Relaxed structures: Li3FeF6

In Li3FeF6, one Li atom in 9 (site 2 of 2) was replaced by Ni or Hg. All runs used one cell of 30 atoms, in which the atoms and the lattice relaxed.

Li3FeF6 (P-31m), spin-polarized, relaxed in LDA (Quantum ESPRESSO):
{"group": "P-31m", "cell": {"a": 4.751, "c": 4.761}, "sites": [["F", "6k", 0, 0.3133, 0.2609], ["Fe", "1a", 0, 0, 0], ["Li", "1b", 0, 0, 0.5], ["Li", "2d", "1/3", "2/3", 0.5]]}

Ni substituting for Li (site 2 of 2) in Li3FeF6 (P-31m), 1 in 9, spin-polarized, relaxed in LDA (Quantum ESPRESSO):
{"group": "R3", "cell": {"a": 8.311, "c": 14.439}, "sites": [["F", "9b", 0.1046, 0.2093, 0.246], ["F", "9b", 0.1053, 0.2106, 0.5766], ["F", "9b", 0.1074, 0.8925, 0.9132], ["F", "9b", 0.2093, 0.1047, 0.4207], ["F", "9b", 0.2106, 0.1053, 0.0902], ["F", "9b", 0.2149, 0.1074, 0.7535], ["Fe", "3a", 0, 0, 0.0061], ["Fe", "3a", 0, 0, 0.3334], ["Fe", "3a", 0, 0, 0.6607], ["Li", "3a", 0, 0, 0.169], ["Li", "3a", 0, 0, 0.4978], ["Li", "9b", 0, 0.6572, 0.8333], ["Li", "9b", 0.0001, 0.3427, 0.8334], ["Ni", "3a", 0, 0, 0.8334]]}
